Relaxed structures: Sn3GeO8

In Sn3GeO8, a fraction x of the Sn atoms was replaced by Ti. Every composition used one cell of 12 atoms with 3 of these sites, and the atoms and the lattice relaxed.

TiSn2GeO8 (P-1), relaxed in PBEsol (VASP):
{"group": "P-1", "cell": {"a": 4.676, "b": 5.527, "c": 5.545, "alpha": 112.54, "beta": 90.11, "gamma": 90.15}, "sites": [["Ge", "1a", 0, 0, 0], ["O", "2i", 0.1775, 0.3347, 0.1328], ["O", "2i", 0.198, 0.8646, 0.6738], ["O", "2i", 0.2911, 0.8619, 0.1657], ["O", "2i", 0.3256, 0.3406, 0.6339], ["Sn", "1e", 0.5, 0.5, 0], ["Sn", "1g", 0, 0.5, 0.5], ["Ti", "1f", 0.5, 0, 0.5]]}
